Relaxed structures: CoCrCl6

In a sheet of CoCrCl6, a fraction x of the Co atoms was replaced by V. Every composition used one cell of 16 atoms with 2 of these sites, and the atoms and the in-plane lattice relaxed.

A sheet of VCoCr2Cl12, spin-polarized, relaxed in PBEsol (VASP):
16
Lattice="0 10.187 0 -5.9037 0 0 0 0 15.5823" pbc="T T F"
Cl -1.186 1.665 6.423
Cl -0.894 4.994 6.441
Cl -3.895 3.562 6.454
Cl -4.059 6.886 6.515
Cl -0.842 8.57 6.514
Cl -3.904 10.032 6.531
V -1.961 3.426 7.791
Cr -4.913 5.166 7.791
Co -4.913 8.5 7.791
Cr -1.961 10.143 7.791
Cl -0.028 3.562 9.129
Cl -3.029 4.994 9.142
Cl -5.768 6.886 9.068
Cl -3.081 8.57 9.068
Cl -0.018 10.032 9.051
Cl -2.737 1.665 9.16
